TiAl3TaC5 (I4mm)

This crystal was derived from TiHf3TaC5 (I4mm; itself made from HfC by substitution) by replacing Hf by Al.

How was it computed?
PBEsol: plane-wave DFT (VASP), gave the structure
SevenNet-0: machine-learned potential, relaxed for itself

Computing times, on virtual CPUs of a shared server
Method | k-points | One run
PBEsol (VASP) | 9×9×9 | 2 min on 1 CPU
SevenNet-0 | n/a | under 1 s on 1 CPU
One run is the wall time to compute the 10-atom cell from scratch, at fixed geometry with those k-points, plus any analysis of its bands, orbitals and charges, which differs between methods.

The formation energy's elemental references include diamond-cubic C. The density of states is a broadened average over interpolated bands, and can be 20% or more from the value at the Fermi level itself.

What does the calculation predict?
Method | Formation energy (eV/atom) | Volume per atom (Å³) | Bulk modulus (GPa) | Density of states at E_F (states/eV per atom)
PBEsol | −0.005 | 10.06 | n/a | 0.43
SevenNet-0 | −0.069 | 10.36 | 237 | n/a

It has no band gap in PBEsol, and the states at the Fermi level are mainly C p.

What is known of its stability?
At 0 K, SevenNet-0 finds no imaginary vibration in a supercell of 40 atoms.

Where are the atoms?
The crystal is tetragonal (I4mm). Its primitive cell in POSCAR format:
TiAl3TaC5
1.0
0 -3.0537 0
-3.0537 0 0
1.5268 -1.5268 -10.7907
C Ti Al Ta
5 1 3 1
Direct
0.8997 0.1003 0.2006
0.2977 0.7023 0.4046
0.6987 0.3013 0.6026
0.0997 0.9003 0.8006
0.5003 0.4997 0.9993
0.0033 0.9967 0.9934
0.404 0.596 0.1921
0.1953 0.8047 0.6094
0.5997 0.4003 0.8007
0.8016 0.1984 0.3969